Relaxed structures: LiZn2AlO4

In LiZn2AlO4, every Zn atom was replaced by Mg, Ca or Cd. Each began in the structure of LiZn2AlO4, and the atoms and the lattice relaxed within its symmetry.

LiZn2AlO4 (I-42m), relaxed in AM05 (VASP):
{"group": "I-42m", "cell": {"a": 4.51, "c": 8.677}, "sites": [["Al", "2b", 0, 0, 0.5], ["Li", "2a", 0, 0, 0], ["O", "8i", 0.229, 0.229, 0.6172], ["Zn", "4d", 0, 0.5, 0.25]]}

LiMg2AlO4 (I-42m), relaxed in PBEsol (our DFT code):
{"group": "I-42m", "cell": {"a": 4.536, "c": 8.634}, "sites": [["Al", "2b", 0, 0, 0.5], ["Li", "2a", 0, 0, 0], ["Mg", "4d", 0, 0.5, 0.25], ["O", "8i", 0.2266, 0.2266, 0.6191]]}

LiMg2AlO4 (I-42m), relaxed in AM05 (VASP):
{"group": "I-42m", "cell": {"a": 4.551, "c": 8.641}, "sites": [["Al", "2b", 0, 0, 0.5], ["Li", "2a", 0, 0, 0], ["Mg", "4d", 0, 0.5, 0.25], ["O", "8i", 0.2256, 0.2256, 0.6196]]}

LiCa2AlO4 (I-42m), unstable to distortion according to a learned potential, relaxed in PBEsol (our DFT code):
{"group": "I-42m", "cell": {"a": 5.095, "c": 8.527}, "sites": [["Al", "2b", 0, 0, 0.5], ["Ca", "4d", 0, 0.5, 0.25], ["Li", "2a", 0, 0, 0], ["O", "8i", 0.2166, 0.2166, 0.6036]]}

LiCa2AlO4 (I-42m), unstable to distortion according to a learned potential, relaxed in AM05 (VASP):
{"group": "I-42m", "cell": {"a": 5.064, "c": 8.771}, "sites": [["Al", "2b", 0, 0, 0.5], ["Ca", "4d", 0, 0.5, 0.25], ["Li", "2a", 0, 0, 0], ["O", "8i", 0.2149, 0.2149, 0.6052]]}

LiCd2AlO4 (I-42m), relaxed in PBEsol (our DFT code):
{"group": "I-42m", "cell": {"a": 4.724, "c": 9.33}, "sites": [["Al", "2b", 0, 0, 0.5], ["Cd", "4d", 0, 0.5, 0.25], ["Li", "2a", 0, 0, 0], ["O", "8i", 0.2257, 0.2257, 0.6024]]}

LiCd2AlO4 (I-42m), relaxed in AM05 (VASP):
{"group": "I-42m", "cell": {"a": 4.761, "c": 9.351}, "sites": [["Al", "2b", 0, 0, 0.5], ["Cd", "4d", 0, 0.5, 0.25], ["Li", "2a", 0, 0, 0], ["O", "8i", 0.2241, 0.2241, 0.6025]]}

LiCd2AlO4 (I-42m), held on the lattice of LiZn2AlO4, relaxed in r2SCAN (our DFT code):
{"group": "I-42m", "cell": {"a": 4.483, "c": 8.677}, "sites": [["Al", "2b", 0, 0, 0.5], ["Cd", "4d", 0, 0.5, 0.25], ["Li", "2a", 0, 0, 0], ["O", "8i", 0.239, 0.239, 0.5943]]}

LiCd2AlO4 (I-42m), held on the lattice of LiZn2AlO4, relaxed in PBEsol (our DFT code):
{"group": "I-42m", "cell": {"a": 4.487, "c": 8.658}, "sites": [["Al", "2b", 0, 0, 0.5], ["Cd", "4d", 0, 0.5, 0.25], ["Li", "2a", 0, 0, 0], ["O", "8i", 0.2402, 0.2402, 0.5946]]}

LiCd2AlO4 (I-42m), held on the lattice of LiZn2AlO4, relaxed in AM05 (VASP):
{"group": "I-42m", "cell": {"a": 4.51, "c": 8.678}, "sites": [["Al", "2b", 0, 0, 0.5], ["Cd", "4d", 0, 0.5, 0.25], ["Li", "2a", 0, 0, 0], ["O", "8i", 0.2392, 0.2392, 0.5945]]}
